ErPtO2 (R-3m)

This crystal was modelled from GdNiO2 (C2/m) by replacing Gd by Er, then replacing Ni by Pt.

How was it computed?
VASP relaxed the cell in PBEsol, with PBE PAW potentials (O, Er, Pt), a 520 eV cutoff, Gaussian smearing of 0.1 eV. That geometry also served for TM (VASP). A copy was also relaxed with the machine-learned potential SevenNet-0.

Computing times, on virtual CPUs of a shared Intel Xeon server
Method | k-points | One run
PBEsol (VASP) | 12×12×12 | 5.8 min on 8 CPUs
TM (VASP) | 12×12×12 | 20 min on 8 CPUs
SevenNet-0 | n/a | under 1 s on 1 CPU
One run is the wall time to compute the 4-atom cell from scratch, at fixed geometry with those k-points, plus any analysis of its bands, orbitals and charges, which differs between methods.

A machine-learned potential finds that this structure, once disturbed, distorts and gains at least 27 meV per atom. The last PBEsol run on this cell left a force of 0.08 eV/Å and a stress of 1.0 GPa, so it isn't at rest in the electronic state that this run found. PBEsol often misses the gap of magnetic compounds like this one. PBEsol: Without U the 4f levels lie too near the Fermi level. TM: Without U the 4f levels lie too near the Fermi level. TM is Tao and Mo's meta-GGA, which comes from an expansion of the density matrix. The spins were started antiparallel, and another order may lie lower.

Where are the atoms?
The crystal is trigonal (R-3m). Its primitive cell in JSON:
{"lattice_angstrom": [[2.9335, -1.6939, -0.0534], [2.9335, 1.6939, -0.0534], [-1.8462, 0.0, 6.0487]], "species": ["O", "O", "Pt", "Er"], "fractional": [[0.3906, 0.3906, 0.1718], [0.6094, 0.6094, 0.8282], [0.5, 0.5, 0.5], [0.0, 0.0, 0.0]]}

What does the calculation predict?
Property | Method and value
Formation energy (eV/atom) | PBEsol gives −1.979
Spin moment per atom (μB) | PBEsol gives 0.79, TM gives 0.76
Volume per atom (Å³) | PBEsol gives 14.94, SevenNet-0 gives 15.95
Bulk modulus (GPa) | SevenNet-0 gives 105

It has no band gap in PBEsol, and the states at the Fermi level are mainly Er f and Pt d.

What is known of its stability?
At 0 K, SevenNet-0 finds it unstable, with imaginary vibration in a supercell of 32 atoms (down to 54i cm⁻¹).